Relaxed structures: YCI

The amount of Sc in YCI was varied, by putting it in place of one Y atom in cells of 24 and 12 atoms. In each cell the atoms and the lattice relaxed.

Sc substituting for Y in YCI (C2/m), 12.5% Sc, relaxed in r2SCAN+D3(BJ) (VASP):
24
Lattice="0 -7.7316 0 -7.2271 -3.8658 0.0035 0.6874 3.8658 -10.4079" pbc="T T T"
C -3.502 -3.866 -10.067
C 0.127 -1.961 -10.057
C -3.551 0 -10.06
C 0.127 1.961 -10.057
Sc -5.478 0 -9.121
Y -5.578 -3.866 -9.012
Y -1.984 -1.924 -9.018
Y -1.984 1.924 -9.018
I -4.438 -5.849 -6.994
I -0.706 -3.866 -7.011
I -4.438 -1.882 -6.994
I -0.797 0 -6.923
I -2.137 -5.797 -3.469
I -5.752 -3.866 -3.472
I -2.137 -1.935 -3.469
I -5.77 -7.732 -3.436
Y -4.561 -9.685 -1.368
Y -0.96 -7.732 -1.363
Y -4.561 -5.778 -1.368
Y -1.003 -3.866 -1.36
C -6.642 -9.702 -0.294
C -3.047 -7.732 -0.331
C -6.642 -5.761 -0.294
C -3.063 -3.866 -0.297

Sc substituting for Y in YCI (C2/m), 12.5% Sc, relaxed in PBE+D3(BJ) (VASP):
24
Lattice="0 -7.6755 0 -7.183 -3.8378 -0.0011 0.6766 3.8378 -10.3" pbc="T T T"
C -3.494 -3.838 -9.965
C -3.545 0 -9.956
C 0.116 -1.952 -9.944
C 0.116 1.952 -9.944
Sc -5.481 0 -9.019
Y -5.564 -3.838 -8.91
Y -1.986 -1.915 -8.913
Y -1.986 1.915 -8.913
I -4.423 -5.809 -6.894
I -0.703 -3.838 -6.906
I -4.423 -1.866 -6.894
I -0.805 0 -6.818
I -2.118 -5.752 -3.467
I -5.71 -3.838 -3.475
I -2.118 -1.923 -3.467
I -5.73 -7.676 -3.443
Y -4.525 -9.609 -1.373
Y -0.941 -7.676 -1.365
Y -4.525 -5.742 -1.373
Y -0.977 -3.838 -1.353
C -6.595 -9.631 -0.299
C -3.022 -7.676 -0.332
C -6.595 -5.72 -0.299
C -3.043 -3.838 -0.293

Sc substituting for Y in YCI (C2/m), 12.5% Sc, relaxed in LDA (CP2K):
24
Lattice="0 -7.5782 0 -7.0894 -3.7891 -0.0064 0.6602 3.7891 -10.19" pbc="T T T"
C -3.461 -3.789 -9.868
C -3.513 0 -9.857
C 0.103 -1.928 -9.841
C 0.103 1.928 -9.841
Sc -5.429 0 -8.933
Y -5.512 -3.789 -8.83
Y -1.972 -1.89 -8.827
Y -1.972 1.89 -8.827
I -0.701 -3.789 -6.851
I -4.38 -5.736 -6.842
I -4.38 -1.842 -6.842
I -0.807 0 -6.76
I -5.651 -7.578 -3.396
I -2.085 -5.68 -3.414
I -5.631 -3.789 -3.428
I -2.085 -1.899 -3.414
Y -4.461 -9.488 -1.355
Y -4.461 -5.668 -1.355
Y -0.917 -7.578 -1.344
Y -0.954 -3.789 -1.332
C -6.503 -9.512 -0.295
C -2.977 -7.578 -0.324
C -6.503 -5.644 -0.295
C -3.001 -3.789 -0.286

Sc substituting for Y in YCI (C2/m), 25% Sc, relaxed in r2SCAN+D3(BJ) (VASP):
12
Lattice="0 -3.8404 0 3.5885 1.9202 0.0027 -1.3399 0 20.7384" pbc="T T T"
C 2.977 0 0.427
Sc 1.009 0 1.341
I 2.145 -1.92 3.296
I 0.807 0 6.824
Y 1.972 -1.92 8.926
C -0.103 -1.92 9.985
C 2.352 0 10.678
Y 0.275 0 11.734
I 1.44 -1.92 13.84
I 0.108 0 17.365
Y 1.286 -1.92 19.473
C -0.777 -1.92 20.557

Sc substituting for Y in YCI (C2/m), 25% Sc, relaxed in PBE+D3(BJ) (VASP):
12
Lattice="0 -3.8137 0 3.5663 1.9069 0.0014 -1.3388 0 20.5142" pbc="T T T"
C 2.955 0 0.434
Sc 0.985 0 1.339
I 2.132 -1.907 3.289
I 0.801 0 6.711
Y 1.969 -1.907 8.813
C -0.1 -1.907 9.875
C 2.327 0 10.558
Y 0.257 0 11.618
I 1.425 -1.907 13.723
I 0.104 0 17.144
Y 1.282 -1.907 19.251
C -0.774 -1.907 20.338

Sc substituting for Y in YCI (C2/m), 25% Sc, relaxed in LDA (CP2K):
12
Lattice="0 -3.7653 0 3.5219 1.8827 0.0043 -1.3049 0 20.3" pbc="T T T"
C 2.912 0 0.431
Sc 0.963 0 1.315
I 2.1 -1.883 3.239
I 0.805 0 6.658
Y 1.962 -1.883 8.729
C -0.084 -1.883 9.777
C 2.303 0 10.445
Y 0.256 0 11.49
I 1.414 -1.883 13.564
I 0.124 0 16.983
Y 1.29 -1.883 19.06
C -0.743 -1.883 20.135
